Relaxed structures: Sr2SnBi2

In Sr2SnBi2, every Bi atom was replaced by P, As or Sb. Each began in the structure of Sr2SnBi2, and the atoms and the lattice relaxed within its symmetry.

Sr2SnBi2 (Immm), relaxed in PBEsol (VASP):
{"group": "Immm", "cell": {"a": 4.574, "b": 7.639, "c": 9.612}, "sites": [["Bi", "4g", 0, 0.2914, 0], ["Sn", "2b", 0, 0.5, 0.5], ["Sr", "4i", 0, 0, 0.2799]]}

Sr2SnP2 (Immm), relaxed in PBEsol (VASP):
{"group": "Immm", "cell": {"a": 4.393, "b": 6.218, "c": 9.043}, "sites": [["P", "4g", 0, 0.3148, 0], ["Sn", "2b", 0, 0.5, 0.5], ["Sr", "4i", 0, 0, 0.2872]]}

Sr2SnAs2 (Immm), relaxed in PBEsol (VASP):
{"group": "Immm", "cell": {"a": 4.443, "b": 6.595, "c": 9.171}, "sites": [["As", "4g", 0, 0.3025, 0], ["Sn", "2b", 0, 0.5, 0.5], ["Sr", "4i", 0, 0, 0.2868]]}

Sr2SnSb2 (Immm), relaxed in PBEsol (VASP):
{"group": "Immm", "cell": {"a": 4.553, "b": 7.313, "c": 9.483}, "sites": [["Sb", "4g", 0, 0.2948, 0], ["Sn", "2b", 0, 0.5, 0.5], ["Sr", "4i", 0, 0, 0.2819]]}

Sr2SnSb2 (Immm), held on the lattice of Sr2SnBi2, relaxed in r2SCAN (VASP):
{"group": "Immm", "cell": {"a": 4.629, "b": 7.733, "c": 9.733}, "sites": [["Sb", "4g", 0, 0.2962, 0], ["Sn", "2b", 0, 0.5, 0.5], ["Sr", "4i", 0, 0, 0.2813]]}

Sr2SnSb2 (Immm), held on the lattice of Sr2SnBi2, relaxed in PBEsol (VASP):
{"group": "Immm", "cell": {"a": 4.574, "b": 7.639, "c": 9.612}, "sites": [["Sb", "4g", 0, 0.2954, 0], ["Sn", "2b", 0, 0.5, 0.5], ["Sr", "4i", 0, 0, 0.2818]]}
